Relaxed structures: Mg3ZnSe4

In Mg3ZnSe4, every Zn atom was replaced by Cd or Hg. Each began in the structure of Mg3ZnSe4, and the atoms and the lattice relaxed within its symmetry.

Mg3ZnSe4 (Cmmm), relaxed in HSE06 (VASP):
{"group": "Cmmm", "cell": {"a": 7.666, "b": 10.874, "c": 3.834}, "sites": [["Mg", "2b", 0, 0.5, 0], ["Mg", "4f", 0.25, 0.25, 0.5], ["Se", "4h", 0.243, 0, 0.5], ["Se", "4i", 0, 0.2499, 0], ["Zn", "2a", 0, 0, 0]]}

Mg3ZnSe4 (Cmmm), relaxed in vdW-DF3-opt2 (Quantum ESPRESSO):
{"group": "Cmmm", "cell": {"a": 7.682, "b": 10.92, "c": 3.84}, "sites": [["Mg", "2b", 0, 0.5, 0], ["Mg", "4f", 0.25, 0.25, 0.5], ["Se", "4h", 0.2402, 0, 0.5], ["Se", "4i", 0, 0.2518, 0], ["Zn", "2a", 0, 0, 0]]}

Mg3CdSe4 (Cmmm), relaxed in HSE06 (VASP):
{"group": "Cmmm", "cell": {"a": 7.811, "b": 11.046, "c": 3.906}, "sites": [["Cd", "2a", 0, 0, 0], ["Mg", "2b", 0, 0.5, 0], ["Mg", "4f", 0.25, 0.25, 0.5], ["Se", "4h", 0.2423, 0.5, 0.5], ["Se", "4i", 0, 0.2538, 0]]}

Mg3CdSe4 (Cmmm), relaxed in PBEsol (VASP):
{"group": "Cmmm", "cell": {"a": 7.78, "b": 11.009, "c": 3.894}, "sites": [["Cd", "2a", 0, 0, 0], ["Mg", "2b", 0, 0.5, 0], ["Mg", "4f", 0.25, 0.25, 0.5], ["Se", "4h", 0.2437, 0.5, 0.5], ["Se", "4i", 0, 0.2534, 0]]}

Mg3CdSe4 (Cmmm), relaxed in r2SCAN (VASP):
{"group": "Cmmm", "cell": {"a": 7.821, "b": 11.062, "c": 3.91}, "sites": [["Cd", "2a", 0, 0, 0], ["Mg", "2b", 0, 0.5, 0], ["Mg", "4f", 0.25, 0.25, 0.5], ["Se", "4h", 0.2424, 0.5, 0.5], ["Se", "4i", 0, 0.2539, 0]]}

Mg3CdSe4 (Cmmm), relaxed in vdW-DF3-opt2 (Quantum ESPRESSO):
{"group": "Cmmm", "cell": {"a": 7.832, "b": 11.079, "c": 3.918}, "sites": [["Cd", "2a", 0, 0, 0], ["Mg", "2b", 0, 0.5, 0], ["Mg", "4f", 0.25, 0.25, 0.5], ["Se", "4h", 0.2425, 0.5, 0.5], ["Se", "4i", 0, 0.2538, 0]]}

Mg3HgSe4 (Cmmm), relaxed in PBEsol (VASP):
{"group": "Cmmm", "cell": {"a": 7.774, "b": 11.135, "c": 3.917}, "sites": [["Hg", "2a", 0, 0, 0], ["Mg", "2b", 0, 0.5, 0], ["Mg", "4f", 0.25, 0.25, 0.5], ["Se", "4h", 0.247, 0.5, 0.5], ["Se", "4i", 0, 0.2606, 0]]}

Mg3HgSe4 (Cmmm), relaxed in vdW-DF3-opt2 (Quantum ESPRESSO):
{"group": "Cmmm", "cell": {"a": 7.826, "b": 11.214, "c": 3.941}, "sites": [["Hg", "2a", 0, 0, 0], ["Mg", "2b", 0, 0.5, 0], ["Mg", "4f", 0.25, 0.25, 0.5], ["Se", "4h", 0.245, 0.5, 0.5], ["Se", "4i", 0, 0.2612, 0]]}

Mg3CdSe4 (Cmmm), held on the lattice of Mg3ZnSe4, relaxed in HSE06 (VASP):
{"group": "Cmmm", "cell": {"a": 7.666, "b": 10.874, "c": 3.834}, "sites": [["Cd", "2a", 0, 0, 0], ["Mg", "2b", 0, 0.5, 0], ["Mg", "4f", 0.25, 0.25, 0.5], ["Se", "4h", 0.2417, 0.5, 0.5], ["Se", "4i", 0, 0.2542, 0]]}

Mg3CdSe4 (Cmmm), held on the lattice of Mg3ZnSe4, relaxed in PBEsol (VASP):
{"group": "Cmmm", "cell": {"a": 7.641, "b": 10.845, "c": 3.819}, "sites": [["Cd", "2a", 0, 0, 0], ["Mg", "2b", 0, 0.5, 0], ["Mg", "4f", 0.25, 0.25, 0.5], ["Se", "4h", 0.2429, 0.5, 0.5], ["Se", "4i", 0, 0.2538, 0]]}

Mg3CdSe4 (Cmmm), held on the lattice of Mg3ZnSe4, relaxed in r2SCAN (VASP):
{"group": "Cmmm", "cell": {"a": 7.671, "b": 10.884, "c": 3.836}, "sites": [["Cd", "2a", 0, 0, 0], ["Mg", "2b", 0, 0.5, 0], ["Mg", "4f", 0.25, 0.25, 0.5], ["Se", "4h", 0.2417, 0.5, 0.5], ["Se", "4i", 0, 0.2542, 0]]}

Mg3CdSe4 (Cmmm), held on the lattice of Mg3ZnSe4, relaxed in vdW-DF3-opt2 (Quantum ESPRESSO):
{"group": "Cmmm", "cell": {"a": 7.681, "b": 10.922, "c": 3.839}, "sites": [["Cd", "2a", 0, 0, 0], ["Mg", "2b", 0, 0.5, 0], ["Mg", "4f", 0.25, 0.25, 0.5], ["Se", "4h", 0.2419, 0.5, 0.5], ["Se", "4i", 0, 0.2542, 0]]}
